Relaxed structures: Ti4Ni4GeSi3

A uniaxial stress strained Ti4Ni4GeSi3 along [100]. Positive strain is tensile. Indices refer to the conventional cell of the ordered crystal (Pm). The atoms and the rest of the lattice relaxed, so that the only stress is the imposed one.

Ti4Ni4GeSi3 (Pm), -1% uniaxial strain along [100], relaxed in PBEsol (VASP):
{"group": "Pm", "cell": {"a": 6.058, "b": 3.66, "c": 6.997, "beta": 90.26}, "sites": [["Ge", "1b", 0.7387, 0.5, 0.8765], ["Ni", "1a", 0.1423, 0, 0.44], ["Ni", "1a", 0.6377, 0, 0.0663], ["Ni", "1b", 0.352, 0.5, 0.941], ["Ni", "1b", 0.8621, 0.5, 0.5533], ["Si", "1a", 0.2638, 0, 0.1226], ["Si", "1a", 0.7648, 0, 0.3792], ["Si", "1b", 0.2354, 0.5, 0.6209], ["Ti", "1a", 0.028, 0, 0.8159], ["Ti", "1a", 0.5218, 0, 0.6811], ["Ti", "1b", 0.476, 0.5, 0.3185], ["Ti", "1b", 0.9775, 0.5, 0.1847]]}

Ti4Ni4GeSi3 (Pm), -0.5% uniaxial strain along [100], relaxed in PBEsol (VASP):
{"group": "Pm", "cell": {"a": 6.088, "b": 3.652, "c": 6.992, "beta": 90.26}, "sites": [["Ge", "1b", 0.7385, 0.5, 0.8764], ["Ni", "1a", 0.1418, 0, 0.4399], ["Ni", "1a", 0.637, 0, 0.0664], ["Ni", "1b", 0.3525, 0.5, 0.9408], ["Ni", "1b", 0.8627, 0.5, 0.5535], ["Si", "1a", 0.264, 0, 0.1227], ["Si", "1a", 0.765, 0, 0.3792], ["Si", "1b", 0.2352, 0.5, 0.6209], ["Ti", "1a", 0.0278, 0, 0.8161], ["Ti", "1a", 0.5215, 0, 0.6809], ["Ti", "1b", 0.4763, 0.5, 0.3187], ["Ti", "1b", 0.9778, 0.5, 0.1845]]}

Ti4Ni4GeSi3 (Pm), +0.5% uniaxial strain along [100], relaxed in PBEsol (VASP):
{"group": "Pm", "cell": {"a": 6.149, "b": 3.638, "c": 6.981, "beta": 90.27}, "sites": [["Ge", "1b", 0.7381, 0.5, 0.8764], ["Ni", "1a", 0.1408, 0, 0.4396], ["Ni", "1a", 0.6356, 0, 0.0667], ["Ni", "1b", 0.3535, 0.5, 0.9405], ["Ni", "1b", 0.8639, 0.5, 0.5537], ["Si", "1a", 0.2644, 0, 0.1227], ["Si", "1a", 0.7653, 0, 0.3792], ["Si", "1b", 0.2348, 0.5, 0.6208], ["Ti", "1a", 0.0275, 0, 0.8166], ["Ti", "1a", 0.5209, 0, 0.6804], ["Ti", "1b", 0.4769, 0.5, 0.3192], ["Ti", "1b", 0.9784, 0.5, 0.184]]}

Ti4Ni4GeSi3 (Pm), +1% uniaxial strain along [100], relaxed in PBEsol (VASP):
{"group": "Pm", "cell": {"a": 6.18, "b": 3.631, "c": 6.976, "beta": 90.27}, "sites": [["Ge", "1b", 0.738, 0.5, 0.8763], ["Ni", "1a", 0.1403, 0, 0.4395], ["Ni", "1a", 0.635, 0, 0.0669], ["Ni", "1b", 0.354, 0.5, 0.9404], ["Ni", "1b", 0.8645, 0.5, 0.5539], ["Si", "1a", 0.2645, 0, 0.1228], ["Si", "1a", 0.7654, 0, 0.3792], ["Si", "1b", 0.2347, 0.5, 0.6208], ["Ti", "1a", 0.0273, 0, 0.8169], ["Ti", "1a", 0.5206, 0, 0.6802], ["Ti", "1b", 0.4771, 0.5, 0.3195], ["Ti", "1b", 0.9787, 0.5, 0.1837]]}

Ti4Ni4GeSi3 (Pm), +1% uniaxial strain along [100], other dimensions held, relaxed in PBEsol (VASP):
{"group": "Pm", "cell": {"a": 6.18, "b": 3.645, "c": 6.986, "beta": 90.27}, "sites": [["Ge", "1b", 0.738, 0.5, 0.8765], ["Ni", "1a", 0.1404, 0, 0.4396], ["Ni", "1a", 0.6352, 0, 0.0668], ["Ni", "1b", 0.3538, 0.5, 0.9405], ["Ni", "1b", 0.8643, 0.5, 0.5537], ["Si", "1a", 0.2645, 0, 0.1226], ["Si", "1a", 0.7654, 0, 0.3793], ["Si", "1b", 0.2347, 0.5, 0.6207], ["Ti", "1a", 0.0272, 0, 0.8166], ["Ti", "1a", 0.5204, 0, 0.6805], ["Ti", "1b", 0.4772, 0.5, 0.3192], ["Ti", "1b", 0.9788, 0.5, 0.184]]}
